Relaxed structures from a DFT study of Na on Si's site in Si3N4 (P63/m)

They can include metastable forms and reference structures, such as a clean host or a free molecule. Learned potentials proposed many of the starting structures, and made any amorphous part.

A periodic cell (N48NaSi35, charge -3), relaxed in r2SCAN:
84
Lattice="3.8028 -6.5866 5.8122 -7.6055 0 5.8122 -3.8028 -6.5866 -5.8122" pbc="T T T"
N -2.804 -8.729 -2.182
N -2.393 -4.578 -2.185
Si -4.033 -3.954 -2.151
N -6.289 -6.458 -2.139
N -1.26 -10.984 -1.042
N -8.982 -6.818 -0.753
Si -3.559 -9.305 -0.72
N -5.164 -8.58 -0.722
N -1.483 -6.757 -0.737
Si -6.187 -5.442 -0.738
Si -1.585 -5.045 -0.737
N -1.37 -1.957 -0.739
N -4.755 -4.476 -0.642
Na -0.337 -10.528 0.731
N -7.59 -8.772 0.698
N -2.777 -8.765 0.728
Si -5.994 -8.11 0.73
Si -8.969 -7.715 0.728
Si -1.368 -7.706 0.734
N -6.186 -6.389 0.739
N -2.374 -4.568 0.743
N -3.793 -2.2 0.737
Si -2.206 -1.498 0.718
N 0.046 -8.485 0.752
Si -3.975 -3.922 0.753
N -3.87 -11.004 2.149
Si -2.469 -12.035 2.229
Si -5.44 -11.667 2.179
Si -3.57 -9.303 2.174
N -5.168 -8.567 2.184
N -8.971 -6.811 2.206
N -1.501 -6.761 2.207
Si -6.199 -5.442 2.189
Si -9.162 -5.068 2.157
Si -1.566 -5.053 2.194
N -7.544 -4.394 2.243
N -4.784 -4.44 2.185
N 0.027 -4.379 2.191
Si -7.386 -2.686 2.183
Si 0.224 -2.66 2.182
N -1.37 -1.971 2.173
N -1.239 -11.025 2.501
N -6.237 -11.219 3.635
Si -7.84 -10.504 3.618
N -7.592 -8.778 3.626
N -2.801 -8.746 3.629
Si -6.003 -8.119 3.649
Si 1.564 -8.138 3.599
Si -1.384 -7.759 3.619
N -6.166 -6.384 3.646
N 1.307 -6.44 3.574
N -2.42 -4.6 3.64
Si -4 -3.916 3.617
N -6.57 -2.177 3.634
N -3.795 -2.221 3.596
Si -2.207 -1.55 3.643
Si -5.163 -1.166 3.625
N -0.016 -8.811 3.677
Si -8.977 -7.746 3.654
N -3.741 -10.982 5.019
Si 1.339 -5.446 5.025
N -4.818 -4.363 5.047
Si -5.358 -11.66 5.101
Si -3.585 -9.273 5.075
N -5.143 -8.54 5.088
N -1.435 -6.81 5.084
Si -6.192 -5.412 5.086
Si -1.618 -5.087 5.092
N -7.586 -4.381 5.103
N -0.061 -4.416 5.093
Si -7.389 -2.661 5.083
N -6.014 -11.266 6.535
N -2.767 -8.791 6.538
Si -6.007 -8.055 6.539
Si -1.38 -7.759 6.531
N 1.387 -6.375 6.531
N -6.033 -6.3 6.528
N -2.468 -4.652 6.526
Si -4.015 -3.895 6.505
N -6.582 -2.151 6.537
N -4.803 -4.364 7.929
N -5.137 -8.537 7.991
N -1.429 -6.81 7.98
Si -6.173 -5.41 7.994

A periodic cell (N48NaSi35, charge -1, atomic moments summing to 1.4 μB), relaxed in r2SCAN:
84
Lattice="3.8028 -6.5866 5.8122 -7.6055 0 5.8122 -3.8028 -6.5866 -5.8122" pbc="T T T"
N -2.804 -8.725 -2.185
N -6.24 -6.384 -2.183
N -2.377 -4.556 -2.196
N -1.1 -11.066 -0.832
Si -3.602 -9.252 -0.736
N -5.186 -8.537 -0.737
N -9.014 -6.755 -0.73
N -1.461 -6.753 -0.739
Si -6.183 -5.404 -0.744
Si -1.585 -5.03 -0.744
N -4.761 -4.426 -0.722
N -1.365 -1.923 -0.728
Na -0.094 -12.615 0.7
N -7.6 -8.76 0.717
N -2.825 -8.725 0.716
Si -6.01 -8.08 0.722
Si -8.955 -7.7 0.725
Si -1.441 -7.708 0.71
N -6.186 -6.357 0.719
N -2.396 -4.568 0.724
Si -3.995 -3.909 0.721
N -3.821 -2.188 0.723
Si -2.249 -1.511 0.714
N 0.007 -8.582 0.789
N -3.853 -10.947 2.148
Si -9.15 -4.99 2.13
Si -2.497 -11.992 2.178
Si -5.434 -11.628 2.185
Si -3.606 -9.24 2.171
N -5.192 -8.535 2.178
N -9.019 -6.761 2.181
N -1.442 -6.759 2.17
Si -6.195 -5.419 2.183
Si 1.404 -5.411 2.182
Si -1.581 -5.036 2.176
N -7.532 -4.364 2.231
N -4.789 -4.411 2.174
N 0.013 -4.367 2.175
Si -7.367 -2.659 2.185
Si 0.215 -2.654 2.176
N -1.372 -1.932 2.162
N -1.078 -11.118 2.314
N -6.217 -11.163 3.64
Si -0.184 -10.496 3.589
N -0.002 -8.775 3.639
N -2.782 -8.728 3.61
Si -6.024 -8.099 3.64
Si 1.582 -8.097 3.613
Si -8.993 -7.714 3.632
Si -1.372 -7.728 3.613
N -6.183 -6.37 3.635
N 1.335 -6.388 3.609
N -2.43 -4.59 3.626
Si -4.013 -3.89 3.626
N -3.808 -2.175 3.617
N -6.573 -2.144 3.642
Si -2.218 -1.508 3.626
Si -5.181 -1.117 3.636
Si -7.829 -10.494 3.696
N -7.618 -8.761 3.653
N -3.732 -10.948 5.022
Si -5.354 -11.57 5.122
Si -3.568 -9.245 5.066
N -5.145 -8.534 5.07
N -1.424 -6.779 5.074
Si -6.216 -5.422 5.087
Si 1.33 -5.395 5.053
Si -1.623 -5.057 5.085
N -7.59 -4.368 5.105
N -4.825 -4.382 5.075
N -0.054 -4.369 5.084
Si -7.388 -2.654 5.082
N -6.052 -11.102 6.536
N -2.778 -8.744 6.532
Si -5.969 -8.13 6.535
Si -1.388 -7.72 6.532
N -6.155 -6.371 6.539
N 1.346 -6.376 6.525
N -2.456 -4.61 6.531
Si -4.023 -3.89 6.539
N -6.595 -2.108 6.537
N -5.132 -8.521 8.003
N -1.419 -6.77 7.985
N -4.81 -4.383 7.982

A periodic cell (N48NaSi35, charge +1), relaxed in r2SCAN:
84
Lattice="3.8028 -6.5866 5.8122 -7.6055 0 5.8122 -3.8028 -6.5866 -5.8122" pbc="T T T"
Na -3.844 -6.549 -5.079
N -2.772 -8.713 -2.184
Si -6 -8.041 -2.171
N -6.201 -6.311 -2.197
N -2.429 -4.575 -2.172
N -4.835 -4.364 -0.8
Si -3.535 -9.187 -0.701
N -5.131 -8.475 -0.717
N -9.051 -6.745 -0.716
N -1.38 -6.735 -0.731
Si -6.251 -5.361 -0.742
Si -1.59 -5.023 -0.718
N -1.398 -1.912 -0.724
N -0.882 -11.128 -0.558
N -0.219 -10.643 0.729
N -2.634 -8.738 0.736
Si -5.982 -8.032 0.729
Si -8.934 -7.718 0.725
Si -1.16 -7.698 0.733
N -6.217 -6.311 0.715
N -2.438 -4.553 0.722
Si -4.044 -3.893 0.69
N -3.867 -2.175 0.699
Si -2.29 -1.544 0.725
N -7.566 -8.735 0.753
N -0.888 -11.136 2.008
Si -2.441 -11.992 2.14
Si -5.371 -11.593 2.178
N -3.772 -10.906 2.176
Si -3.549 -9.181 2.17
N -5.148 -8.48 2.179
N -9.043 -6.743 2.166
N -1.384 -6.732 2.191
Si -6.247 -5.361 2.174
Si 1.399 -5.354 2.199
Si -9.225 -5.004 2.188
Si -1.598 -5.019 2.175
N -4.836 -4.354 2.171
N -7.645 -4.323 2.152
N -0.003 -4.339 2.183
Si 0.213 -2.643 2.188
N -1.366 -1.893 2.166
Si -0.195 -10.468 3.545
N -0.04 -8.743 3.538
N -6.211 -11.144 3.628
Si 1.558 -8.051 3.618
Si -6.017 -8.037 3.637
Si -8.99 -7.681 3.641
Si -1.411 -7.678 3.635
N -6.203 -6.311 3.628
N -2.421 -4.551 3.632
Si -4.01 -3.851 3.629
N -6.635 -2.096 3.611
N -3.798 -2.128 3.636
Si -5.201 -1.103 3.621
Si -7.78 -10.45 3.724
N -7.614 -8.729 3.718
N -2.817 -8.691 3.66
N 1.429 -6.315 3.652
Si -5.421 -11.592 5.082
N -3.841 -10.911 5.111
Si -3.662 -9.18 5.103
N -5.275 -8.522 5.117
N -1.401 -6.73 5.086
Si -6.207 -5.355 5.087
Si 1.366 -5.404 5.124
Si -1.577 -5.002 5.083
N -7.608 -4.336 5.079
N -4.812 -4.324 5.099
N 0.029 -4.322 5.1
Si -7.411 -2.636 5.068
N -6.364 -11.215 6.54
N -2.842 -8.671 6.538
Si -6.204 -8.009 6.537
Si -1.424 -7.683 6.535
N 1.353 -6.393 6.538
N -2.407 -4.558 6.544
N -6.593 -2.107 6.531
N -6.135 -6.262 6.55
Si -3.994 -3.867 6.574
Si -3.666 -9.179 7.969
N -5.286 -8.533 7.961
N -1.405 -6.733 7.989
N -4.806 -4.331 8.064

A periodic cell (N48NaSi35, charge +3), relaxed in r2SCAN:
84
Lattice="3.8028 -6.5866 5.8122 -7.6055 0 5.8122 -3.8028 -6.5866 -5.8122" pbc="T T T"
Na -3.792 -6.439 -5.061
N -2.78 -8.746 -2.173
N -6.14 -6.339 -2.23
N -2.42 -4.539 -2.249
Si -3.64 -9.243 -0.76
N -1.491 -6.698 -0.751
Si -6.177 -5.403 -0.77
Si -1.602 -4.946 -0.782
N -4.796 -4.35 -0.846
N -5.188 -8.518 -0.742
N -8.987 -6.77 -0.72
N -1.369 -1.929 -0.741
N -1.06 -10.965 -0.481
N -0.558 -10.462 0.722
N -2.862 -8.704 0.722
Si -5.997 -8.065 0.725
Si -8.919 -7.715 0.732
Si -1.923 -7.343 0.716
N -6.14 -6.341 0.697
N -2.439 -4.581 0.7
Si -4.039 -3.891 0.666
N -3.836 -2.183 0.666
Si -2.257 -1.561 0.708
N -7.572 -8.755 0.772
N -1.063 -10.959 1.926
Si -2.517 -12.023 2.136
Si -9.153 -5.018 2.131
N -1.365 -1.944 2.149
Si -5.442 -11.635 2.205
N -3.841 -10.946 2.168
Si -3.64 -9.245 2.205
N -5.197 -8.515 2.206
N -9.002 -6.775 2.196
N -1.479 -6.697 2.178
Si -6.189 -5.408 2.163
Si 1.402 -5.336 2.233
Si -1.598 -4.943 2.187
N -7.557 -4.369 2.193
N -4.808 -4.369 2.153
N 0.008 -4.343 2.173
Si -7.309 -2.687 2.202
Si 0.229 -2.636 2.172
N 0.018 -8.705 3.447
Si -0.184 -10.418 3.483
N -2.741 -8.763 3.599
Si 1.61 -8.043 3.612
Si -8.995 -7.714 3.645
Si -1.383 -7.701 3.602
N -6.191 -6.331 3.64
N -2.433 -4.551 3.637
Si -4.02 -3.854 3.627
N -6.545 -2.152 3.645
N -3.787 -2.147 3.609
Si -2.203 -1.486 3.61
Si -5.159 -1.114 3.636
N -6.237 -11.179 3.686
Si -6.015 -8.043 3.661
N 1.435 -6.314 3.66
Si -7.782 -10.434 3.773
N -7.6 -8.724 3.828
N -3.752 -10.96 5.049
Si -5.351 -11.614 5.125
Si -3.513 -9.279 5.059
N -5.079 -8.478 5.067
N -1.402 -6.762 5.058
Si 1.291 -5.43 5.132
Si -6.218 -5.348 5.061
Si -1.635 -5.04 5.092
N -0.032 -4.359 5.103
N -7.607 -4.339 5.092
N -4.821 -4.343 5.107
Si -7.372 -2.633 5.08
N -6.157 -11.208 6.534
N -2.793 -8.704 6.531
Si -5.418 -7.795 6.541
Si -1.381 -7.692 6.528
N 1.371 -6.413 6.534
N -6.581 -2.098 6.537
N -6.137 -6.295 6.558
N -2.458 -4.617 6.557
Si -4.012 -3.871 6.588
N -5.072 -8.468 8.017
N -1.398 -6.76 7.99
N -4.809 -4.324 8.096

A periodic cell (N48NaSi35, charge -2, atomic moments summing to 0.7 μB), relaxed in r2SCAN:
84
Lattice="3.8028 -6.5866 5.8122 -7.6055 0 5.8122 -3.8028 -6.5866 -5.8122" pbc="T T T"
N -2.807 -8.721 -2.188
N -6.286 -6.406 -2.162
N -2.378 -4.55 -2.191
N -1.117 -11.022 -0.85
Si -3.593 -9.263 -0.734
N -5.187 -8.549 -0.736
N -9.033 -6.753 -0.726
N -1.453 -6.755 -0.742
Si -6.183 -5.418 -0.747
Si -1.59 -5.031 -0.744
N -4.76 -4.443 -0.708
N -1.366 -1.925 -0.724
Na -0.12 -12.484 0.711
N -7.605 -8.762 0.708
N -2.826 -8.722 0.716
N 0.026 -8.545 0.734
Si -6.008 -8.089 0.721
Si -8.963 -7.698 0.727
Si -1.433 -7.716 0.716
N -6.193 -6.367 0.726
N -2.393 -4.567 0.728
Si -3.994 -3.913 0.718
N -3.816 -2.191 0.731
Si -2.245 -1.495 0.719
Si -9.152 -4.98 2.14
Si -2.441 -11.973 2.205
Si -5.423 -11.628 2.189
N -3.846 -10.962 2.153
Si -3.589 -9.262 2.171
N -5.181 -8.543 2.172
N -9.025 -6.752 2.179
N -1.452 -6.764 2.18
Si -6.195 -5.423 2.181
Si 1.403 -5.421 2.182
Si -1.582 -5.046 2.178
N -7.528 -4.362 2.239
N -4.785 -4.42 2.174
N 0.012 -4.372 2.175
Si -7.366 -2.656 2.187
Si 0.208 -2.655 2.18
N -1.38 -1.941 2.169
N -1.095 -11.051 2.299
N -6.216 -11.159 3.639
Si -0.22 -10.524 3.568
N -7.616 -8.76 3.621
N -0.005 -8.788 3.645
N -2.786 -8.723 3.613
Si -6.021 -8.11 3.631
Si 1.571 -8.103 3.618
Si -8.992 -7.718 3.627
Si -1.367 -7.736 3.619
N -6.183 -6.376 3.632
N 1.313 -6.4 3.601
N -2.428 -4.594 3.63
Si -4.012 -3.9 3.625
N -6.572 -2.15 3.647
N -3.814 -2.191 3.621
Si -2.228 -1.508 3.633
Si -5.178 -1.119 3.64
Si -7.845 -10.502 3.692
N -3.726 -10.946 5.025
Si 1.36 -5.387 5.046
Si -5.349 -11.564 5.115
Si -3.563 -9.243 5.066
N -5.138 -8.533 5.061
N -1.428 -6.782 5.081
Si -6.214 -5.426 5.083
Si -1.612 -5.059 5.088
N -7.589 -4.373 5.107
N -4.822 -4.388 5.073
N -0.049 -4.377 5.078
Si -7.393 -2.655 5.086
N -6.03 -11.07 6.535
N -2.773 -8.749 6.535
Si -5.961 -8.141 6.534
Si -1.383 -7.723 6.537
N -6.151 -6.374 6.531
N 1.354 -6.369 6.531
N -2.452 -4.615 6.532
Si -4.02 -3.896 6.536
N -6.599 -2.114 6.541
N -5.13 -8.522 8.011
N -1.432 -6.774 7.989
N -4.814 -4.39 7.967

A periodic cell (N48NaSi35, atomic moments summing to 2.1 μB), relaxed in r2SCAN:
84
Lattice="3.8028 -6.5866 5.8122 -7.6055 0 5.8122 -3.8028 -6.5866 -5.8122" pbc="T T T"
Na -3.858 -6.126 -5.131
N -2.808 -8.735 -2.186
N -6.23 -6.368 -2.188
N -2.38 -4.559 -2.171
N -1.032 -11.097 -0.792
Si -3.602 -9.256 -0.733
N -5.187 -8.533 -0.738
N -9.047 -6.759 -0.734
N -1.454 -6.761 -0.733
Si -6.182 -5.401 -0.74
Si -1.581 -5.04 -0.718
N -4.774 -4.412 -0.718
N -1.375 -1.922 -0.733
N -7.6 -8.753 0.728
N -2.822 -8.726 0.716
Si -6.01 -8.077 0.718
Si -8.96 -7.715 0.724
Si -1.425 -7.719 0.717
N -6.199 -6.35 0.718
N -2.403 -4.569 0.733
Si -3.999 -3.905 0.728
N -3.828 -2.189 0.716
Si -2.256 -1.516 0.712
N -0.005 -8.661 0.843
Si -2.501 -12.007 2.158
Si -5.424 -11.623 2.163
N -3.835 -10.943 2.152
Si -3.613 -9.229 2.166
N -5.197 -8.526 2.179
N -9.052 -6.763 2.182
N -1.441 -6.766 2.172
Si -6.193 -5.414 2.18
Si 1.408 -5.402 2.176
Si -9.143 -5.021 2.204
Si -1.579 -5.04 2.18
N -7.559 -4.358 2.209
N -4.799 -4.399 2.179
N 0.011 -4.366 2.166
Si 0.208 -2.658 2.175
Si -7.391 -2.637 2.178
N -1.375 -1.929 2.159
N -1.008 -11.201 2.317
N -6.207 -11.151 3.618
Si -0.178 -10.49 3.618
N -0.011 -8.775 3.606
N -2.79 -8.74 3.612
Si -6.033 -8.087 3.638
Si 1.578 -8.08 3.61
Si -9.011 -7.724 3.643
Si -1.387 -7.723 3.616
N -6.195 -6.357 3.631
N 1.324 -6.382 3.598
N -2.424 -4.582 3.624
Si -4.007 -3.885 3.63
N -3.809 -2.165 3.618
N -6.586 -2.146 3.632
Si -2.215 -1.505 3.624
Si -5.191 -1.126 3.62
Si -7.833 -10.502 3.706
N -7.625 -8.755 3.694
Si -5.341 -11.601 5.041
N -3.752 -10.942 5.038
Si 1.371 -5.394 5.048
Si -3.589 -9.222 5.07
N -5.175 -8.528 5.076
N -1.431 -6.778 5.072
Si -6.204 -5.404 5.085
Si -1.606 -5.051 5.077
N -7.592 -4.367 5.093
N -4.82 -4.362 5.077
N -0.029 -4.374 5.079
Si -7.4 -2.654 5.076
N -5.969 -11.057 6.529
N -2.789 -8.742 6.531
Si -5.999 -8.083 6.535
Si -1.394 -7.719 6.524
N 1.352 -6.38 6.519
N -6.131 -6.339 6.53
N -2.443 -4.597 6.521
Si -4.018 -3.889 6.545
N -6.607 -2.101 6.531
N -5.158 -8.515 7.993
N -1.418 -6.765 7.978
N -4.809 -4.367 7.993

A periodic cell (N48NaSi35, charge +2, atomic moments summing to 0.7 μB), relaxed in r2SCAN:
84
Lattice="3.8028 -6.5866 5.8122 -7.6055 0 5.8122 -3.8028 -6.5866 -5.8122" pbc="T T T"
Na -3.828 -6.623 -5.08
N -2.769 -8.723 -2.182
Si -5.997 -8.041 -2.173
N -6.183 -6.301 -2.205
N -2.434 -4.579 -2.168
N -4.838 -4.35 -0.805
Si -3.544 -9.181 -0.702
N -5.133 -8.47 -0.719
N -9.072 -6.738 -0.709
N -1.385 -6.738 -0.729
Si -6.245 -5.358 -0.743
Si -1.592 -5.025 -0.707
N -1.388 -1.914 -0.721
N -0.882 -11.082 -0.518
N -0.213 -10.839 0.727
N -2.646 -8.737 0.737
Si -5.982 -8.029 0.727
Si -8.933 -7.725 0.725
Si -1.194 -7.695 0.733
N -6.218 -6.307 0.71
N -2.443 -4.551 0.724
Si -4.046 -3.885 0.695
N -3.864 -2.169 0.699
Si -2.284 -1.555 0.727
N -7.565 -8.733 0.755
N -0.887 -11.086 1.968
Si -2.468 -11.994 2.138
N -7.65 -4.321 2.141
Si -5.376 -11.592 2.169
N -3.777 -10.899 2.178
Si -3.556 -9.171 2.172
N -5.151 -8.476 2.179
N -9.068 -6.738 2.159
N -1.382 -6.734 2.188
Si -6.244 -5.361 2.17
Si 1.397 -5.356 2.2
Si -9.213 -5.005 2.212
Si -1.602 -5.018 2.176
N -4.842 -4.346 2.171
N -0.005 -4.346 2.186
Si 0.217 -2.653 2.189
N -1.359 -1.894 2.166
N -0.029 -8.73 3.54
N -6.217 -11.145 3.625
Si -0.178 -10.444 3.565
Si -6.013 -8.028 3.634
Si 1.573 -8.046 3.625
Si -8.999 -7.679 3.641
Si -1.409 -7.672 3.636
N -6.208 -6.308 3.626
N -2.426 -4.549 3.63
Si -4.015 -3.846 3.631
N -6.631 -2.1 3.611
N -3.798 -2.119 3.642
Si -5.204 -1.102 3.62
Si -7.767 -10.429 3.701
N -7.615 -8.719 3.712
N -2.809 -8.693 3.658
N 1.451 -6.306 3.663
Si -5.408 -11.592 5.059
N -3.843 -10.908 5.114
Si -3.654 -9.175 5.101
N -5.271 -8.525 5.112
N -1.39 -6.725 5.086
Si -6.211 -5.359 5.087
Si 1.337 -5.407 5.129
Si -1.586 -4.998 5.079
N -7.612 -4.342 5.077
N -4.818 -4.326 5.101
N 0.024 -4.317 5.103
Si -7.403 -2.647 5.068
N -6.392 -11.183 6.54
N -2.838 -8.668 6.537
Si -6.178 -8.015 6.537
Si -1.421 -7.679 6.534
N 1.382 -6.389 6.539
N -2.412 -4.555 6.542
N -6.582 -2.125 6.532
N -6.152 -6.274 6.553
Si -3.998 -3.865 6.57
Si -3.656 -9.177 7.969
N -5.279 -8.535 7.965
N -1.397 -6.728 7.991
N -4.809 -4.329 8.066

A periodic cell (N96NaSi71, charge -3), relaxed in r2SCAN:
168
Lattice="0 13.1731 0 11.4083 6.5866 0 -3.8028 6.5866 -11.6244" pbc="T T T"
N -2.232 8.491 -10.902
N 1.03 10.964 -10.9
N 3.806 10.981 -10.896
Si -2.204 11.71 -10.9
Si 5.392 11.693 -10.901
Si 2.411 12.003 -10.903
N 5.182 13.399 -10.903
N -2.226 13.475 -10.905
N 1.305 15.106 -10.907
Na 7.25 15.827 -10.899
Si -0.235 15.878 -10.911
N -2.787 17.616 -10.9
N 0.005 17.582 -10.905
N 4.818 17.587 -10.9
N 7.653 17.868 -10.887
Si 1.605 18.238 -10.898
Si -1.372 18.643 -10.901
Si 6.235 18.637 -10.895
N 1.422 19.964 -10.895
N 5.204 21.77 -10.893
Si 3.611 22.437 -10.889
Si -1.577 8.109 -9.467
N 2.358 12.951 -9.452
Si -2.398 14.359 -9.456
Si 2.165 14.677 -9.463
N 3.724 15.351 -9.465
Si 4.036 17.049 -9.452
N -1.368 6.365 -9.416
N 0.044 8.78 -9.377
Si 0.209 10.489 -9.441
N -1.338 11.241 -9.442
N 6.226 11.217 -9.443
Si 5.134 14.328 -9.396
N -1.031 15.42 -9.44
N 2.433 17.779 -9.445
N 6.109 19.591 -9.42
Si 1.393 20.912 -9.438
Si 6.017 21.296 -9.434
N 2.815 21.908 -9.444
N 7.612 21.974 -9.443
Si 7.816 23.694 -9.447
N 6.35 15.353 -9.114
Si -1.369 5.432 -7.982
N -2.416 8.565 -7.981
Si 3.594 9.243 -7.99
N 3.785 10.949 -7.997
N 1.026 10.989 -7.984
Si -2.224 11.649 -8.017
Si 5.369 11.634 -7.985
Si 2.42 12.01 -7.997
N -2.394 13.389 -8.012
N 1.356 15.126 -7.997
Si 7.367 15.829 -7.956
Si -0.206 15.865 -8
N 0.017 17.57 -7.971
N 4.789 17.616 -7.985
Si 1.61 18.235 -7.993
Si 6.214 18.601 -8.003
N 1.434 19.958 -7.983
N 5.193 21.762 -7.974
N 8.624 24.181 -7.985
N 5.09 13.315 -7.949
N 7.598 17.569 -7.944
Si 2.227 14.691 -6.558
N -1.02 15.353 -6.569
N 3.816 15.367 -6.555
Si 8.992 20.912 -6.554
N -1.402 6.381 -6.527
Si 1.378 7.735 -6.535
Si -1.598 8.11 -6.543
N 2.789 8.743 -6.537
N 0.004 8.778 -6.516
Si 0.203 10.497 -6.544
Si 7.815 10.5 -6.539
N -1.374 11.212 -6.548
N 6.226 11.192 -6.537
N 2.38 12.963 -6.547
Si 5.206 14.326 -6.549
Si 4.018 17.083 -6.544
N 2.429 17.78 -6.53
N 6.19 19.554 -6.535
Si 6.021 21.276 -6.534
N 7.611 21.956 -6.538
N 6.616 15.319 -6.445
N 0.002 4.388 -5.103
Si 1.593 5.058 -5.08
Si -1.377 5.43 -5.078
N 1.413 6.786 -5.081
N 5.182 8.556 -5.083
Si 3.597 9.258 -5.095
N 1.016 10.996 -5.089
N 3.798 10.973 -5.104
N 8.619 11.006 -5.089
Si 5.389 11.655 -5.088
Si 2.417 12.018 -5.098
N 5.205 13.373 -5.078
N 1.397 15.15 -5.113
N 9.003 15.152 -5.068
Si -0.195 15.838 -5.128
N 4.82 17.583 -5.087
N 7.607 17.56 -5.055
Si 9.194 18.244 -5.096
Si 6.224 18.599 -5.088
N 9.007 19.964 -5.106
Si 7.411 15.837 -5.041
N 2.395 12.966 -3.652
N -0.994 15.321 -3.727
N 3.808 15.364 -3.657
N 2.43 4.622 -3.628
N 6.181 6.376 -3.637
Si 1.386 7.737 -3.629
Si 6.022 8.101 -3.631
N 0.012 8.781 -3.626
N 2.781 8.767 -3.649
N 7.611 8.783 -3.639
Si 0.209 10.499 -3.636
Si 7.816 10.5 -3.632
N 6.224 11.189 -3.643
N 10 12.969 -3.629
Si 5.186 14.322 -3.631
Si 2.207 14.698 -3.637
Si 9.83 14.691 -3.626
N 6.597 15.328 -3.599
Si 4.011 17.082 -3.634
N 10.034 17.784 -3.643
Si 9.005 20.913 -3.634
Si -0.24 2.655 -2.216
N -0.006 4.396 -2.22
Si 1.581 5.06 -2.16
Si 6.224 5.423 -2.185
N 1.418 6.802 -2.174
N 5.152 8.537 -2.194
Si 3.593 9.279 -2.204
N 1.02 11.006 -2.191
N 3.817 10.983 -2.221
N 8.589 11.03 -2.192
Si 5.411 11.65 -2.179
Si 2.432 12.02 -2.195
Si 10.018 12.013 -2.164
N 5.235 13.371 -2.179
N 1.385 15.149 -2.197
N 9.001 15.177 -2.184
Si 7.4 15.83 -2.16
N 7.59 17.537 -2.168
N 4.829 17.578 -2.193
Si 9.174 18.222 -2.194
N 8.893 19.904 -2.233
N 10.147 8.774 -1.058
Si 8.934 7.742 -0.785
N 2.771 8.834 -0.761
N 2.436 12.952 -0.762
N 3.848 15.367 -0.797
Si 4.013 3.902 -0.736
N 2.464 4.652 -0.733
N 6.16 6.364 -0.729
Si 1.406 7.772 -0.729
Si 5.964 8.089 -0.726
N 0.008 8.8 -0.728
N 7.523 8.764 -0.724
Si 0.21 10.52 -0.729
Si 7.838 10.461 -0.724
N 6.234 11.191 -0.728
N 9.916 13.003 -0.747
Si 5.197 14.326 -0.727
Si 2.227 14.696 -0.712
Si 9.822 14.709 -0.727
N 6.619 15.321 -0.708
N 10.03 17.806 -0.735
